Computed properties of PdCu2In (P4/mmm)

The starting structure is a calculated one from the Alexandria database (agm001203140).

We optimised the atoms and lattice with plane-wave r2SCAN in our DFT code, keeping the symmetry. For comparison we relaxed it with PBEsol (our DFT code).

Computing times, on virtual CPUs of a shared AMD EPYC server
Method | k-points | One run
r2SCAN (our DFT code) | 10×10×11 | 48 s on 1 CPU
PBEsol (our DFT code) | 10×10×11 | 34 s on 1 CPU
SCAN (VASP) | 10×10×11 | not given
TASK (VASP) | 10×10×11 | not given
HSE06 (our DFT code) | 8×8×9 | 86 s on 4 CPUs
HSEsol (our DFT code) | 8×8×9 | 82 s on 4 CPUs
One run is the wall time to compute the 4-atom cell from scratch, at fixed geometry with those k-points, plus any analysis of its bands, orbitals and charges, which differs between methods.

The plasma energy is the unscreened one, from the bands' slopes on the Fermi surface, which was sampled on a fine grid of its own, and not on the k-mesh. It is not the plasmon's energy, which is shifted by transitions between bands. Among metals that have been measured, Drude fits to optical data mostly come within 10% of such values for simple and noble metals. They are up to about 40% lower for transition metals and their compounds, and lower still for strongly correlated ones. The mean over directions is a root mean square. The product ρλ of resistivity and mean free path follows from the Fermi surface alone, which was sampled on a fine grid of its own, and not on the k-mesh. It assumes one mean free path λ for all electrons, and gives neither ρ nor λ by itself. The smaller it is, the less resistivity a thin film's or wire's surfaces add. As a guide to real films it is rough: among metals that have been measured, fits to resistivity against thickness match it for some, and are larger for most, at times tenfold. The mean over directions is a harmonic one.

Formation energy (eV/atom): r2SCAN gives −0.212, PBEsol gives −0.200
Volume per atom (Å³): r2SCAN gives 14.55, PBEsol gives 14.30
Drude plasma energy (mean over directions), in eV: r2SCAN gives 7.14, PBEsol gives 6.92
Resistivity times mean free path, ρλ (mean over directions), in 10⁻¹⁶ Ω m²: r2SCAN gives 8.8, PBEsol gives 8.8

It has no band gap in r2SCAN. It has none in HSE06 or HSEsol either.

At 0 K, PBEsol finds an imaginary vibration in a supercell of 576 atoms, which may only come from too few k-points, though PBEsol in the program VASP finds no imaginary vibration at the zone centre.

data_PdCu2In
_symmetry_space_group_name_H-M 'P4/mmm'
_symmetry_Int_Tables_number 123
_cell_length_a 3.899
_cell_length_b 3.899
_cell_length_c 3.828
_cell_angle_alpha 90
_cell_angle_beta 90
_cell_angle_gamma 90
loop_
_atom_site_label
_atom_site_fract_x
_atom_site_fract_y
_atom_site_fract_z
Cu1 0 0.5 0.5
Pd1 0 0 0
In1 0.5 0.5 0